Relaxed structures: InAlP2

Biaxial strain was applied to InAlP2 in the (0001) plane. Positive strain is tensile. The atoms and the rest of the lattice relaxed, so that the only stress is the imposed one.

InAlP2 (P3m1), -1.6% biaxial strain in the (0001) plane, relaxed in PBEsol (Quantum ESPRESSO):
{"group": "P3m1", "cell": {"a": 3.935, "c": 6.645}, "sites": [["Al", "1a", 0, 0, 0.0004], ["In", "1b", "1/3", "2/3", 0.5058], ["P", "1a", 0, 0, 0.3555], ["P", "1b", "1/3", "2/3", 0.8882]]}

InAlP2 (P3m1), -0.8% biaxial strain in the (0001) plane, relaxed in PBEsol (Quantum ESPRESSO):
{"group": "P3m1", "cell": {"a": 3.967, "c": 6.615}, "sites": [["Al", "1a", 0, 0, 0.9996], ["In", "1b", "1/3", "2/3", 0.5045], ["P", "1a", 0, 0, 0.3567], ["P", "1b", "1/3", "2/3", 0.8892]]}

InAlP2 (P3m1), +0.8% biaxial strain in the (0001) plane, relaxed in PBEsol (Quantum ESPRESSO):
{"group": "P3m1", "cell": {"a": 4.031, "c": 6.559}, "sites": [["Al", "1a", 0, 0, 0.9981], ["In", "1b", "1/3", "2/3", 0.5019], ["P", "1a", 0, 0, 0.359], ["P", "1b", "1/3", "2/3", 0.891]]}

InAlP2 (P3m1), +1.6% biaxial strain in the (0001) plane, relaxed in PBEsol (Quantum ESPRESSO):
{"group": "P3m1", "cell": {"a": 4.063, "c": 6.533}, "sites": [["Al", "1a", 0, 0, 0.9974], ["In", "1b", "1/3", "2/3", 0.5006], ["P", "1a", 0, 0, 0.3602], ["P", "1b", "1/3", "2/3", 0.8918]]}

InAlP2 (P3m1), +1.6% biaxial strain in the (0001) plane, other dimensions held, relaxed in PBEsol (Quantum ESPRESSO):
{"group": "P3m1", "cell": {"a": 4.063, "c": 6.587}, "sites": [["Al", "1a", 0, 0, 0.9983], ["In", "1b", "1/3", "2/3", 0.5012], ["P", "1a", 0, 0, 0.3596], ["P", "1b", "1/3", "2/3", 0.891]]}
